Relaxed structures: MgSc2In

In MgSc2In, every In atom was replaced by Zn, Ga or Cd. Each began in the structure of MgSc2In, and the atoms and the lattice relaxed within its symmetry.

MgSc2In (Fm-3m), relaxed in BLYP (VASP):
{"group": "Fm-3m", "cell": {"a": 7.183}, "sites": [["In", "4b", 0, 0, 0.5], ["Mg", "4a", 0, 0, 0], ["Sc", "8c", 0.25, 0.25, 0.25]]}

MgSc2In (Fm-3m), relaxed in MS-PBEl (VASP):
{"group": "Fm-3m", "cell": {"a": 7.143}, "sites": [["In", "4b", 0, 0, 0.5], ["Mg", "4a", 0, 0, 0], ["Sc", "8c", 0.25, 0.25, 0.25]]}

MgSc2In (Fm-3m), relaxed in TPSS (VASP):
{"group": "Fm-3m", "cell": {"a": 7.071}, "sites": [["In", "4b", 0, 0, 0.5], ["Mg", "4a", 0, 0, 0], ["Sc", "8c", 0.25, 0.25, 0.25]]}

MgSc2In (Fm-3m), relaxed in HSE03 (our DFT code):
{"group": "Fm-3m", "cell": {"a": 7.102}, "sites": [["In", "4b", 0, 0, 0.5], ["Mg", "4a", 0, 0, 0], ["Sc", "8c", 0.25, 0.25, 0.25]]}

MgSc2Zn (Fm-3m), relaxed in BLYP (VASP):
{"group": "Fm-3m", "cell": {"a": 6.982}, "sites": [["Mg", "4a", 0, 0, 0], ["Sc", "8c", 0.25, 0.25, 0.25], ["Zn", "4b", 0, 0, 0.5]]}

MgSc2Zn (Fm-3m), relaxed in MS-PBEl (VASP):
{"group": "Fm-3m", "cell": {"a": 6.953}, "sites": [["Mg", "4a", 0, 0, 0], ["Sc", "8c", 0.25, 0.25, 0.25], ["Zn", "4b", 0, 0, 0.5]]}

MgSc2Zn (Fm-3m), relaxed in TPSS (VASP):
{"group": "Fm-3m", "cell": {"a": 6.858}, "sites": [["Mg", "4a", 0, 0, 0], ["Sc", "8c", 0.25, 0.25, 0.25], ["Zn", "4b", 0, 0, 0.5]]}

MgSc2Zn (Fm-3m), relaxed in HSE06 (our DFT code):
{"group": "Fm-3m", "cell": {"a": 6.931}, "sites": [["Mg", "4a", 0, 0, 0], ["Sc", "8c", 0.25, 0.25, 0.25], ["Zn", "4b", 0, 0, 0.5]]}

MgSc2Zn (Fm-3m), relaxed in HSE03 (our DFT code):
{"group": "Fm-3m", "cell": {"a": 6.937}, "sites": [["Mg", "4a", 0, 0, 0], ["Sc", "8c", 0.25, 0.25, 0.25], ["Zn", "4b", 0, 0, 0.5]]}

MgSc2Ga (Fm-3m), relaxed in BLYP (VASP):
{"group": "Fm-3m", "cell": {"a": 6.945}, "sites": [["Ga", "4b", 0, 0, 0.5], ["Mg", "4a", 0, 0, 0], ["Sc", "8c", 0.25, 0.25, 0.25]]}

MgSc2Ga (Fm-3m), relaxed in MS-PBEl (VASP):
{"group": "Fm-3m", "cell": {"a": 6.911}, "sites": [["Ga", "4b", 0, 0, 0.5], ["Mg", "4a", 0, 0, 0], ["Sc", "8c", 0.25, 0.25, 0.25]]}

MgSc2Ga (Fm-3m), relaxed in TPSS (VASP):
{"group": "Fm-3m", "cell": {"a": 6.838}, "sites": [["Ga", "4b", 0, 0, 0.5], ["Mg", "4a", 0, 0, 0], ["Sc", "8c", 0.25, 0.25, 0.25]]}

MgSc2Ga (Fm-3m), relaxed in HSE06 (our DFT code):
{"group": "Fm-3m", "cell": {"a": 6.865}, "sites": [["Ga", "4b", 0, 0, 0.5], ["Mg", "4a", 0, 0, 0], ["Sc", "8c", 0.25, 0.25, 0.25]]}

MgSc2Ga (Fm-3m), relaxed in HSE03 (our DFT code):
{"group": "Fm-3m", "cell": {"a": 6.873}, "sites": [["Ga", "4b", 0, 0, 0.5], ["Mg", "4a", 0, 0, 0], ["Sc", "8c", 0.25, 0.25, 0.25]]}

MgSc2Cd (Fm-3m), relaxed in r2SCAN (our DFT code):
{"group": "Fm-3m", "cell": {"a": 7.097}, "sites": [["Cd", "4b", 0, 0, 0.5], ["Mg", "4a", 0, 0, 0], ["Sc", "8c", 0.25, 0.25, 0.25]]}

MgSc2Cd (Fm-3m), relaxed in PBEsol (our DFT code):
{"group": "Fm-3m", "cell": {"a": 7.024}, "sites": [["Cd", "4b", 0, 0, 0.5], ["Mg", "4a", 0, 0, 0], ["Sc", "8c", 0.25, 0.25, 0.25]]}

MgSc2Cd (Fm-3m), relaxed in BLYP (VASP):
{"group": "Fm-3m", "cell": {"a": 7.184}, "sites": [["Cd", "4b", 0, 0, 0.5], ["Mg", "4a", 0, 0, 0], ["Sc", "8c", 0.25, 0.25, 0.25]]}

MgSc2Cd (Fm-3m), relaxed in MS-PBEl (VASP):
{"group": "Fm-3m", "cell": {"a": 7.141}, "sites": [["Cd", "4b", 0, 0, 0.5], ["Mg", "4a", 0, 0, 0], ["Sc", "8c", 0.25, 0.25, 0.25]]}

MgSc2Cd (Fm-3m), relaxed in TPSS (VASP):
{"group": "Fm-3m", "cell": {"a": 7.075}, "sites": [["Cd", "4b", 0, 0, 0.5], ["Mg", "4a", 0, 0, 0], ["Sc", "8c", 0.25, 0.25, 0.25]]}

MgSc2Cd (Fm-3m), relaxed in HSE06 (our DFT code):
{"group": "Fm-3m", "cell": {"a": 7.111}, "sites": [["Cd", "4b", 0, 0, 0.5], ["Mg", "4a", 0, 0, 0], ["Sc", "8c", 0.25, 0.25, 0.25]]}

MgSc2Cd (Fm-3m), relaxed in HSE03 (our DFT code):
{"group": "Fm-3m", "cell": {"a": 7.117}, "sites": [["Cd", "4b", 0, 0, 0.5], ["Mg", "4a", 0, 0, 0], ["Sc", "8c", 0.25, 0.25, 0.25]]}

MgSc2Cd (Fm-3m), held on the lattice of MgSc2In, relaxed in r2SCAN (our DFT code):
{"group": "Fm-3m", "cell": {"a": 7.096}, "sites": [["Cd", "4b", 0, 0, 0.5], ["Mg", "4a", 0, 0, 0], ["Sc", "8c", 0.25, 0.25, 0.25]]}

MgSc2Cd (Fm-3m), held on the lattice of MgSc2In, relaxed in PBEsol (our DFT code):
{"group": "Fm-3m", "cell": {"a": 7.026}, "sites": [["Cd", "4b", 0, 0, 0.5], ["Mg", "4a", 0, 0, 0], ["Sc", "8c", 0.25, 0.25, 0.25]]}

MgSc2Cd (Fm-3m), held on the lattice of MgSc2In, relaxed in BLYP (VASP):
{"group": "Fm-3m", "cell": {"a": 7.182}, "sites": [["Cd", "4b", 0, 0, 0.5], ["Mg", "4a", 0, 0, 0], ["Sc", "8c", 0.25, 0.25, 0.25]]}

MgSc2Cd (Fm-3m), held on the lattice of MgSc2In, relaxed in MS-PBEl (VASP):
{"group": "Fm-3m", "cell": {"a": 7.143}, "sites": [["Cd", "4b", 0, 0, 0.5], ["Mg", "4a", 0, 0, 0], ["Sc", "8c", 0.25, 0.25, 0.25]]}

MgSc2Cd (Fm-3m), held on the lattice of MgSc2In, relaxed in TPSS (VASP):
{"group": "Fm-3m", "cell": {"a": 7.071}, "sites": [["Cd", "4b", 0, 0, 0.5], ["Mg", "4a", 0, 0, 0], ["Sc", "8c", 0.25, 0.25, 0.25]]}

MgSc2Cd (Fm-3m), held on the lattice of MgSc2In, relaxed in HSE06 (our DFT code):
{"group": "Fm-3m", "cell": {"a": 7.094}, "sites": [["Cd", "4b", 0, 0, 0.5], ["Mg", "4a", 0, 0, 0], ["Sc", "8c", 0.25, 0.25, 0.25]]}

MgSc2Cd (Fm-3m), held on the lattice of MgSc2In, relaxed in HSE03 (our DFT code):
{"group": "Fm-3m", "cell": {"a": 7.102}, "sites": [["Cd", "4b", 0, 0, 0.5], ["Mg", "4a", 0, 0, 0], ["Sc", "8c", 0.25, 0.25, 0.25]]}
